Relaxed structures: HfZr3S8

In HfZr3S8, one S atom in 24 (site 2 of 4) was replaced by Se or I. All runs used one cell of 36 atoms, in which the atoms and the lattice relaxed.

HfZr3S8 (P2/m), relaxed in r2SCAN+D3(BJ):
{"group": "P2/m", "cell": {"a": 8.619, "b": 3.663, "c": 8.656, "beta": 94.45}, "sites": [["Hf", "1a", 0, 0, 0], ["S", "2m", 0.0422, 0, 0.713], ["S", "2m", 0.4566, 0, 0.7897], ["S", "2n", 0.2042, 0.5, 0.0403], ["S", "2n", 0.2929, 0.5, 0.4615], ["Zr", "1g", 0.5, 0, 0.5], ["Zr", "2n", 0.2496, 0.5, 0.7511]]}

HfZr3S8 (P2/m), relaxed in rVV10:
{"group": "P2/m", "cell": {"a": 8.647, "b": 3.696, "c": 8.689, "beta": 95.13}, "sites": [["Hf", "1a", 0, 0, 0], ["S", "2m", 0.0403, 0, 0.7108], ["S", "2m", 0.4586, 0, 0.7914], ["S", "2n", 0.2065, 0.5, 0.0419], ["S", "2n", 0.2909, 0.5, 0.4595], ["Zr", "1g", 0.5, 0, 0.5], ["Zr", "2n", 0.2497, 0.5, 0.7507]]}

HfZr3S8 (P2/m), relaxed in HSE06+D3(BJ):
{"group": "P2/m", "cell": {"a": 8.436, "b": 3.616, "c": 8.437, "beta": 95.88}, "sites": [["Hf", "1a", 0, 0, 0], ["S", "2m", 0.2051, 0, 0.5388], ["S", "2m", 0.2933, 0, 0.962], ["S", "2n", 0.0455, 0.5, 0.2097], ["S", "2n", 0.4559, 0.5, 0.2885], ["Zr", "1g", 0.5, 0, 0.5], ["Zr", "2n", 0.2494, 0.5, 0.7502]]}

Se substituting for S (site 2 of 4) in HfZr3S8 (P2/m), 1 in 24, relaxed in r2SCAN+D3(BJ):
36
Lattice="-0.5758 0 8.6153 8.6721 0 -0.0833 0 11.0007 0" pbc="T T T"
Hf 0.006 3.67 0.004
Hf 0.006 7.331 0.004
Se 6.05 0 0.201
S 6.172 3.671 0.316
S 6.172 7.33 0.316
S 0.232 1.826 1.754
S 0.237 5.5 1.758
S 0.232 9.174 1.754
Zr 6.384 1.85 2.117
Zr 6.374 5.5 2.09
Zr 6.384 9.151 2.117
S 3.84 1.839 2.491
S 3.84 5.5 2.487
S 3.84 9.162 2.491
S 6.583 0 3.869
S 6.581 3.678 3.881
S 6.581 7.322 3.881
Zr 4.04 0 4.258
Zr 4.045 3.668 4.266
Zr 4.045 7.332 4.266
S 1.511 0 4.663
S 1.511 3.673 4.667
S 1.511 7.327 4.667
S 4.256 1.834 6.037
S 4.258 5.5 6.048
S 4.256 9.166 6.037
Zr 1.724 1.838 6.436
Zr 1.724 9.163 6.436
Zr 1.734 5.5 6.45
S 7.873 1.84 6.781
S 7.871 5.5 6.786
S 7.873 9.161 6.781
S 1.942 0 8.213
S 1.939 3.664 8.226
S 1.939 7.337 8.226
Hf -0.549 0 8.612

Se substituting for S (site 2 of 4) in HfZr3S8 (P2/m), 1 in 24, relaxed in rVV10:
36
Lattice="-0.6224 0 8.6455 8.7145 0 -0.1277 0 11.1031 0" pbc="T T T"
Hf 0.032 0 0.002
Hf 0.006 3.705 0.003
Hf 0.006 7.398 0.003
Se 6.057 0 0.151
S 6.185 3.703 0.272
S 6.185 7.4 0.272
S 0.236 1.844 1.778
S 0.24 5.552 1.781
S 0.236 9.259 1.778
Zr 6.406 1.867 2.097
Zr 6.389 5.552 2.063
Zr 6.406 9.236 2.097
S 3.833 1.856 2.464
S 3.832 5.552 2.46
S 3.833 9.247 2.464
S 6.607 0 3.866
S 6.605 3.715 3.877
S 6.605 7.388 3.877
Zr 4.034 0 4.248
Zr 4.042 3.702 4.258
Zr 4.042 7.401 4.258
S 1.481 0 4.654
S 1.482 3.709 4.658
S 1.482 7.394 4.658
S 4.258 1.851 6.048
S 4.258 9.252 6.048
S 4.262 5.552 6.061
Zr 1.699 1.856 6.445
Zr 1.699 9.247 6.445
Zr 1.715 5.552 6.462
S 7.865 1.856 6.746
S 7.864 5.552 6.748
S 7.865 9.247 6.746
S 1.927 0 8.241
S 1.922 3.697 8.256
S 1.922 7.406 8.256

Se substituting for S (site 2 of 4) in HfZr3S8 (P2/m), 1 in 24, relaxed in HSE06+D3(BJ):
36
Lattice="-0.6629 0 8.4274 8.4537 0 -0.1838 0 10.8587 0" pbc="T T T"
Hf 0.028 0 0.002
Hf 0.005 3.622 0.003
Hf 0.005 7.237 0.003
Se 5.849 0 0.096
S 5.962 3.62 0.203
S 5.962 7.239 0.203
S 0.248 1.806 1.758
S 0.247 5.429 1.759
S 0.248 9.053 1.758
Zr 6.198 1.826 2
Zr 6.182 5.429 1.966
Zr 6.198 9.033 2
S 3.668 5.429 2.347
S 3.672 1.815 2.352
S 3.672 9.044 2.352
S 6.411 0 3.747
S 6.409 3.634 3.754
S 6.409 7.225 3.754
Zr 3.887 0 4.113
Zr 3.891 3.621 4.12
Zr 3.891 7.237 4.12
S 1.377 0 4.502
S 1.377 3.626 4.506
S 1.377 7.232 4.506
S 4.119 1.812 5.884
S 4.123 5.429 5.895
S 4.119 9.047 5.884
Zr 1.605 1.814 6.268
Zr 1.617 5.429 6.282
Zr 1.605 9.045 6.268
S 7.553 1.813 6.492
S 7.552 5.429 6.494
S 7.553 9.045 6.492
S 1.846 0 8.037
S 1.842 3.616 8.05
S 1.842 7.243 8.05

I substituting for S (site 2 of 4) in HfZr3S8 (P2/m), 1 in 24, relaxed in r2SCAN+D3(BJ):
36
Lattice="-0.5055 0 8.6827 8.7503 0 -0.0079 0 10.9935 0" pbc="T T T"
Hf 0.025 3.669 0.018
Hf 0.025 7.325 0.018
I 5.973 0 0.113
S 6.257 3.661 0.417
S 6.257 7.333 0.417
S 0.226 1.802 1.761
S 0.248 5.497 1.775
S 0.226 9.192 1.761
Zr 6.448 5.497 2.156
Zr 6.481 1.948 2.317
Zr 6.481 9.045 2.317
S 3.937 1.853 2.542
S 3.904 5.497 2.531
S 3.937 9.141 2.542
S 6.665 0 3.952
S 6.664 3.712 4.024
S 6.664 7.281 4.024
Zr 4.103 0 4.309
Zr 4.074 3.69 4.331
Zr 4.074 7.304 4.331
S 1.574 0 4.693
S 1.552 3.687 4.707
S 1.552 7.307 4.707
S 4.317 1.844 6.091
S 4.333 5.497 6.122
S 4.317 9.15 6.091
Zr 1.792 1.858 6.45
Zr 1.792 9.136 6.45
Zr 1.803 5.497 6.54
S 8.026 1.83 6.935
S 8.014 5.497 6.943
S 8.026 9.163 6.935
S 2.058 0 8.256
S 2.023 3.651 8.29
S 2.023 7.343 8.29
Hf -0.339 0 8.662

I substituting for S (site 2 of 4) in HfZr3S8 (P2/m), 1 in 24, relaxed in rVV10:
36
Lattice="-0.5613 0 8.6968 8.7899 0 -0.0618 0 11.102 0" pbc="T T T"
Hf 0.027 3.706 0.018
Hf 0.027 7.396 0.018
I 5.99 0 0.064
S 6.268 3.694 0.363
S 6.268 7.408 0.363
S 0.232 1.821 1.786
S 0.249 5.551 1.797
S 0.232 9.281 1.786
Zr 6.46 5.551 2.112
Zr 6.503 1.972 2.296
Zr 6.503 9.13 2.296
S 3.928 1.873 2.502
S 3.889 5.551 2.49
S 3.928 9.229 2.502
S 6.684 0 3.938
S 6.682 3.755 4.01
S 6.682 7.347 4.01
Zr 4.087 0 4.282
Zr 4.059 3.728 4.308
Zr 4.059 7.374 4.308
S 1.534 0 4.665
S 1.512 3.725 4.682
S 1.512 7.377 4.682
S 4.308 1.864 6.083
S 4.33 5.551 6.119
S 4.308 9.238 6.083
Zr 1.757 1.879 6.439
Zr 1.757 9.223 6.439
Zr 1.775 5.551 6.541
S 8.007 1.848 6.876
S 7.996 5.551 6.881
S 8.007 9.254 6.876
S 2.035 0 8.266
S 1.999 3.686 8.305
S 1.999 7.416 8.305
Hf -0.382 0 8.681

I substituting for S (site 2 of 4) in HfZr3S8 (P2/m), 1 in 24, relaxed in HSE06+D3(BJ):
36
Lattice="-0.6015 0 8.4739 8.5247 0 -0.1176 0 10.8469 0" pbc="T T T"
I 5.79 0 0.022
Hf 0.02 3.621 0.017
Hf 0.02 7.226 0.017
S 6.038 3.604 0.288
S 6.038 7.243 0.288
S 0.249 1.786 1.769
S 0.253 5.423 1.776
S 0.249 9.061 1.769
Zr 6.243 5.423 2.019
Zr 6.293 1.918 2.185
Zr 6.293 8.929 2.185
S 3.766 1.825 2.383
S 3.719 5.423 2.37
S 3.766 9.022 2.383
S 6.483 0 3.829
S 6.481 3.67 3.885
S 6.481 7.177 3.885
Zr 3.943 0 4.146
Zr 3.917 3.641 4.164
Zr 3.917 7.206 4.164
S 1.432 0 4.514
S 1.409 3.64 4.527
S 1.409 7.207 4.527
S 4.169 1.823 5.921
S 4.169 9.024 5.921
S 4.19 5.423 5.953
Zr 1.661 1.834 6.262
Zr 1.661 9.013 6.262
Zr 1.682 5.423 6.351
S 7.686 1.8 6.619
S 7.68 5.423 6.62
S 7.686 9.046 6.619
S 1.95 0 8.057
S 1.915 3.599 8.094
S 1.915 7.248 8.094
Hf -0.439 0 8.466
